Ag2CuAl (Pmm2)

This crystal was built from Ag2CuSn (Pmm2; itself made from Ag3Sn by substitution) by replacing Sn by Al.

Structure relaxed by PBE in the program VASP. Relaxed separately: the machine-learned potential SevenNet-l3i5.

Computing times, on virtual CPUs of a shared server
Method | k-points | One run
PBE (VASP) | 8×6×7 | 4.6 min on 1 CPU
SevenNet-l3i5 | n/a | 1.2 s on 1 CPU
One run is the wall time to compute the 8-atom cell from scratch, at fixed geometry with those k-points, plus any analysis of its bands, orbitals and charges, which differs between methods.

The density of states is a broadened average over interpolated bands, and can be 20% or more from the value at the Fermi level itself.

data_Ag2CuAl
_symmetry_space_group_name_H-M 'Pmm2'
_symmetry_Int_Tables_number 25
_cell_length_a 4.493
_cell_length_b 5.619
_cell_length_c 4.966
_cell_angle_alpha 90
_cell_angle_beta 90
_cell_angle_gamma 90
loop_
_atom_site_label
_atom_site_fract_x
_atom_site_fract_y
_atom_site_fract_z
Cu1 0.5 0.2463 0.1647
Ag1 0.5 0 0.6371
Ag2 0 0.5 0.3461
Ag3 0 0.2509 0.8461
Al1 0 0 0.3165
Al2 0.5 0.5 0.6789

Method | Formation energy (eV/atom) | Volume per atom (Å³) | Bulk modulus (GPa) | Density of states at E_F (states/eV per atom)
PBE | −0.049 | 15.67 | n/a | 0.32
SevenNet-l3i5 | −0.064 | 15.70 | 102 | n/a

It has no band gap in PBE.

At 0 K, SevenNet-l3i5 finds no imaginary vibration in a supercell of 64 atoms.